Computed properties of Nb4N2PAs (P-6m2)

Nb4N2PAs was built from V4N2PAs (P-6m2) by replacing V by Nb.

How was it computed?
Our DFT code relaxed the cell in PBEsol, with our DFT code's soft PAW datasets, plane waves to 420 eV, Gaussian smearing of 0.1 eV. A copy was also relaxed with the hybrid HSE06 (our DFT code).

Computing times, on virtual CPUs of a shared Intel Xeon server
Method | k-points | One run
PBEsol (our DFT code) | 14×14×3 | 55 s on 1 CPU
r2SCAN (our DFT code) | 14×14×3 | 93 s on 1 CPU
TM (VASP) | 14×14×3 | not given
HSE06 (our DFT code) | 13×13×3 | 74 s on 8 CPUs
One run is the wall time to compute the 8-atom cell from scratch, at fixed geometry with those k-points, plus any analysis of its bands, orbitals and charges, which differs between methods.

The formation energy's elemental references include orthorhombic P. The resistivity is only the part that phonons cause in a perfect, ordered crystal, by the Boltzmann equation with harmonic phonons and no thermal expansion. In tests, half of 74 compounds measured 1.1 to 2 times r2SCAN's value, or 1.2 to 2.1 times PBEsol's, in part from their defects. A quarter measured more, carbides often several times as much, and a few about a third less than was computed. With a mean free path under about 3 nm a real metal's resistivity begins to saturate. That is left out, and may be why PBEsol puts titanium's and vanadium's about 25% high. The mean over directions is the inverse of the mean conductivity, and is near a polycrystal's value. HSE06 tends to make a metal's bands too wide and its moments too large, so a GGA is often nearer to measurement.

What does the calculation predict?
Property | PBEsol | HSE06
Formation energy (eV/atom) | −0.966 | −0.913
Volume per atom (Å³) | 13.48 | 13.56
Resistivity from phonons at 300 K (mean over directions), in μΩ cm | 45.9 | n/a
Bulk modulus (GPa) | 229 | n/a

It has no band gap in PBEsol, and the states at the Fermi level are mainly Nb d. It has none in HSE06 either.

What is known of its stability?
At 0 K, PBEsol finds no imaginary vibration in a supercell of 400 atoms, though r2SCAN in our DFT code finds an imaginary vibration in a supercell of 400 atoms, which may only come from too few k-points.

Where are the atoms?
The crystal is hexagonal, P-6m2 (No. 187), with a = 3.262 Å, c = 11.698 Å. Its sites are N 2h (1/3, 2/3, 0.2532); P 1b (0, 0, 1/2); Nb 2i (2/3, 1/3, 0.3523), 2g (0, 0, 0.1644); As 1e (2/3, 1/3, 0).